Relaxed structures: Ni9Al2Ge

One point defect at a time was put into Ni9Al2Ge: Ni vacancy (site 1 of 4); Al-on-Ni antisite (site 2 of 4); Ge vacancy. The perfect cell has 48 atoms. Its lattice was held, and the atoms relaxed.

Ni9Al2Ge (P4/mmm), spin-polarized, relaxed in r2SCAN:
{"group": "P4/mmm", "cell": {"a": 3.528, "c": 10.596}, "sites": [["Al", "2h", 0.5, 0.5, 0.3344], ["Ge", "1c", 0.5, 0.5, 0], ["Ni", "1a", 0, 0, 0], ["Ni", "2e", 0, 0.5, 0.5], ["Ni", "2g", 0, 0, 0.3327], ["Ni", "4i", 0, 0.5, 0.1668]]}

A neutral Ni vacancy (site 1 of 4) in Ni9Al2Ge (P4/mmm), 48-atom cell, spin-polarized, relaxed in r2SCAN:
{"group": "I4/mmm", "cell": {"a": 7.055, "c": 21.192}, "sites": [["Al", "16m", 0.2493, 0.2493, 0.1666], ["Ge", "8h", 0.2478, 0.2478, 0], ["Ni", "2b", 0, 0, 0.5], ["Ni", "4c", 0, 0.5, 0], ["Ni", "4e", 0, 0, 0.1652], ["Ni", "4e", 0, 0, 0.3337], ["Ni", "8g", 0, 0.5, 0.166], ["Ni", "16n", 0, 0.2481, 0.0817], ["Ni", "16n", 0, 0.2501, 0.4169], ["Ni", "16n", 0, 0.2501, 0.2501]]}

A neutral Ni vacancy (site 1 of 4) in Ni9Al2Ge (P4/mmm), 48-atom cell, spin-polarized, relaxed in PBEsol:
{"group": "I4/mmm", "cell": {"a": 7.04, "c": 21.143}, "sites": [["Al", "16m", 0.2493, 0.2493, 0.1667], ["Ge", "8h", 0.2474, 0.2474, 0], ["Ni", "2b", 0, 0, 0.5], ["Ni", "4c", 0, 0.5, 0], ["Ni", "4e", 0, 0, 0.1652], ["Ni", "4e", 0, 0, 0.3338], ["Ni", "8g", 0, 0.5, 0.1658], ["Ni", "16n", 0, 0.2478, 0.0815], ["Ni", "16n", 0, 0.2501, 0.2501], ["Ni", "16n", 0, 0.2501, 0.4171]]}

A neutral Al-on-Ni antisite (site 2 of 4) in Ni9Al2Ge (P4/mmm), 48-atom cell, spin-polarized, relaxed in r2SCAN:
{"group": "Immm", "cell": {"a": 7.055, "b": 7.055, "c": 21.192}, "sites": [["Al", "2a", 0, 0, 0], ["Al", "8l", 0, 0.2526, 0.4176], ["Al", "8l", 0, 0.2639, 0.0869], ["Ge", "8l", 0, 0.2488, 0.25], ["Ni", "2b", 0, 0.5, 0.5], ["Ni", "2c", 0, 0, 0.5], ["Ni", "2d", 0, 0.5, 0], ["Ni", "4i", 0, 0, 0.1667], ["Ni", "4i", 0, 0, 0.3335], ["Ni", "4j", 0, 0.5, 0.1694], ["Ni", "4j", 0, 0.5, 0.3327], ["Ni", "8m", 0.2446, 0, 0.084], ["Ni", "8m", 0.2463, 0, 0.4161], ["Ni", "8m", 0.2485, 0, 0.2498], ["Ni", "8n", 0.2446, 0.2501, 0], ["Ni", "16o", 0.248, 0.2502, 0.333]]}

A neutral Al-on-Ni antisite (site 2 of 4) in Ni9Al2Ge (P4/mmm), 48-atom cell, spin-polarized, relaxed in PBEsol:
{"group": "Immm", "cell": {"a": 7.04, "b": 7.04, "c": 21.143}, "sites": [["Al", "2a", 0, 0, 0], ["Al", "8l", 0, 0.253, 0.4176], ["Al", "8l", 0, 0.2638, 0.0872], ["Ge", "8l", 0, 0.2486, 0.2501], ["Ni", "2b", 0, 0.5, 0.5], ["Ni", "2c", 0, 0, 0.5], ["Ni", "2d", 0, 0.5, 0], ["Ni", "4i", 0, 0, 0.1672], ["Ni", "4i", 0, 0, 0.3334], ["Ni", "4j", 0, 0.5, 0.1695], ["Ni", "4j", 0, 0.5, 0.3326], ["Ni", "8m", 0.2439, 0, 0.0841], ["Ni", "8m", 0.2464, 0, 0.416], ["Ni", "8m", 0.2489, 0, 0.2498], ["Ni", "8n", 0.2443, 0.2503, 0], ["Ni", "16o", 0.2481, 0.2502, 0.3327]]}

A neutral Ge vacancy in Ni9Al2Ge (P4/mmm), 48-atom cell, spin-polarized, relaxed in r2SCAN:
{"group": "I4/mmm", "cell": {"a": 7.055, "c": 21.192}, "sites": [["Al", "4e", 0, 0, 0.1669], ["Al", "4e", 0, 0, 0.334], ["Al", "8g", 0, 0.5, 0.1661], ["Ge", "2a", 0, 0, 0], ["Ge", "4c", 0, 0.5, 0], ["Ni", "8h", 0.2471, 0.2471, 0.5], ["Ni", "16m", 0.2497, 0.2497, 0.334], ["Ni", "16n", 0, 0.2468, 0.4181], ["Ni", "16n", 0, 0.2502, 0.0827], ["Ni", "16n", 0, 0.2503, 0.2502]]}

A neutral Ge vacancy in Ni9Al2Ge (P4/mmm), 48-atom cell, spin-polarized, relaxed in PBEsol:
{"group": "I4/mmm", "cell": {"a": 7.04, "c": 21.143}, "sites": [["Al", "4e", 0, 0, 0.1666], ["Al", "4e", 0, 0, 0.3342], ["Al", "8g", 0, 0.5, 0.1662], ["Ge", "2a", 0, 0, 0], ["Ge", "4c", 0, 0.5, 0], ["Ni", "8h", 0.2473, 0.2473, 0.5], ["Ni", "16m", 0.2496, 0.2496, 0.334], ["Ni", "16n", 0, 0.2469, 0.4183], ["Ni", "16n", 0, 0.2499, 0.2501], ["Ni", "16n", 0, 0.2505, 0.0825]]}
